Tl4InBr5 (I4/m)

The starting structure is a calculated one from the Alexandria database (agm003652351).

Method
Our DFT code relaxed the cell in HSE06, with our DFT code's soft PAW datasets, plane waves to 420 eV, Gaussian smearing of 0.02 eV. That geometry also served for r2SCAN+SOC (our DFT code). A copy was also relaxed with r2SCAN (our DFT code).

Computing times, on virtual CPUs of a shared AMD EPYC server
Method | k-points | One run
HSE06 (our DFT code) | 4×4×4 | 48 s on 4 CPUs
r2SCAN (our DFT code) | 4×4×4 | 49 s on 1 CPU
SCAN+rVV10 (VASP) | 4×4×4 | not given
r2SCAN+SOC (our DFT code) | 4×4×4 | 46 s on 2 CPUs
HISS+SOC (our DFT code) | 2×2×2 | 2.1 min on 2 CPUs
One run is the wall time to compute the 10-atom cell from scratch, at fixed geometry with those k-points, plus any analysis of its bands, orbitals and charges, which differs between methods.

The formation energy's elemental references include the Br2 molecule.

Structure
The crystal is tetragonal (I4/m). Its primitive cell in fractional coordinates:
a, b, c = 8.263, 8.263, 8.263 Å; α, β, γ = 99.61°, 99.61°, 131.76°
Br 0.5 0.5 0
Br 0.0996 0.7016 0.8012
Br 0.9004 0.2984 0.1988
Br 0.2984 0.0996 0.398
Br 0.7016 0.9004 0.602
In 0 0 0
Tl 0.2 0.4007 0.6007
Tl 0.8 0.5993 0.3993
Tl 0.5993 0.2 0.7994
Tl 0.4007 0.8 0.2006

Tl has 6 Br at 3.37 to 3.38 Å; In has 6 Br at 3.36 to 3.38 Å.

Properties
Band gap (eV): HSE06 gives 2.60, r2SCAN gives 2.09, r2SCAN+SOC gives 2.01
Formation energy (eV/atom): HSE06 gives −0.928, r2SCAN gives −1.008
Volume per atom (Å³): HSE06 gives 38.41, r2SCAN gives 37.17
Harmonic-mean electron mass (m_e): r2SCAN gives 0.320
Harmonic-mean hole mass (m_e): r2SCAN gives 0.51

In HSE06 the gap is direct.

Stability
At 0 K, PBEsol in our DFT code finds no imaginary vibration at the zone centre, though the machine-learned potential PET-MAD-S 1.6 finds it unstable, with imaginary vibration at the zone centre (down to 34i cm⁻¹).